Relaxed structures: VCdI4

In VCdI4, every V atom was replaced by Nb or Ta. Each began in the structure of VCdI4, and the atoms and the lattice relaxed within its symmetry.

VCdI4 (C2/m), spin-polarized, relaxed in rev-vdW-DF2 (VASP):
{"group": "C2/m", "cell": {"a": 15.194, "b": 4.157, "c": 7.313, "beta": 118.3}, "sites": [["Cd", "2a", 0, 0, 0], ["I", "4i", 0.1202, 0, 0.7696], ["I", "4i", 0.1241, 0.5, 0.3088], ["V", "2d", 0, 0.5, 0.5]]}

VCdI4 (C2/m), spin-polarized, relaxed in vdW-DF-C09 (SIESTA):
{"group": "C2/m", "cell": {"a": 15.055, "b": 4.132, "c": 7.261, "beta": 118.35}, "sites": [["Cd", "2a", 0, 0, 0], ["I", "4i", 0.1222, 0, 0.7727], ["I", "4i", 0.126, 0.5, 0.3095], ["V", "2d", 0, 0.5, 0.5]]}

NbCdI4 (C2/m), relaxed in vdW-DF-C09 (SIESTA) (doubtful: the cells may be in different spin or electronic states, so their differences needn't come from the stated change):
{"group": "C2/m", "cell": {"a": 14.681, "b": 3.853, "c": 7.79, "beta": 116.6}, "sites": [["Cd", "2a", 0, 0, 0], ["I", "4i", 0.1274, 0, 0.7765], ["I", "4i", 0.1277, 0.5, 0.3222], ["Nb", "2d", 0, 0.5, 0.5]]}

TaCdI4 (C2/m), unstable to distortion according to a learned potential, relaxed in rev-vdW-DF2 (VASP) (doubtful: the cells may be in different spin or electronic states, so their differences needn't come from the stated change):
{"group": "C2/m", "cell": {"a": 14.676, "b": 3.82, "c": 8.218, "beta": 116.19}, "sites": [["Cd", "2a", 0, 0, 0], ["I", "4i", 0.1253, 0, 0.761], ["I", "4i", 0.1261, 0.5, 0.3357], ["Ta", "2d", 0, 0.5, 0.5]]}

TaCdI4 (C2/m), unstable to distortion according to a learned potential, relaxed in vdW-DF-C09 (SIESTA) (doubtful: the cells may be in different spin or electronic states, so their differences needn't come from the stated change):
{"group": "C2/m", "cell": {"a": 14.555, "b": 3.812, "c": 7.959, "beta": 116.34}, "sites": [["Cd", "2a", 0, 0, 0], ["I", "4i", 0.1274, 0, 0.7704], ["I", "4i", 0.1278, 0.5, 0.3294], ["Ta", "2d", 0, 0.5, 0.5]]}

NbCdI4 (C2/m), held on the lattice of VCdI4, relaxed in r2SCAN+D3(BJ) (VASP) (doubtful: the cells may be in different spin or electronic states, so their differences needn't come from the stated change):
{"group": "C2/m", "cell": {"a": 15.409, "b": 4.166, "c": 7.272, "beta": 117.96}, "sites": [["Cd", "2a", 0, 0, 0], ["I", "4i", 0.121, 0, 0.7804], ["I", "4i", 0.1228, 0.5, 0.3141], ["Nb", "2d", 0, 0.5, 0.5]]}

NbCdI4 (C2/m), held on the lattice of VCdI4, relaxed in rev-vdW-DF2 (VASP) (doubtful: the cells may be in different spin or electronic states, so their differences needn't come from the stated change):
{"group": "C2/m", "cell": {"a": 15.193, "b": 4.158, "c": 7.312, "beta": 118.3}, "sites": [["Cd", "2a", 0, 0, 0], ["I", "4i", 0.1234, 0, 0.7802], ["I", "4i", 0.1253, 0.5, 0.3198], ["Nb", "2d", 0, 0.5, 0.5]]}

NbCdI4 (C2/m), held on the lattice of VCdI4, relaxed in vdW-DF-C09 (SIESTA) (doubtful: the cells may be in different spin or electronic states, so their differences needn't come from the stated change):
{"group": "C2/m", "cell": {"a": 15.055, "b": 4.132, "c": 7.262, "beta": 118.35}, "sites": [["Cd", "2a", 0, 0, 0], ["I", "4i", 0.1254, 0, 0.7827], ["I", "4i", 0.1272, 0.5, 0.3175], ["Nb", "2d", 0, 0.5, 0.5]]}
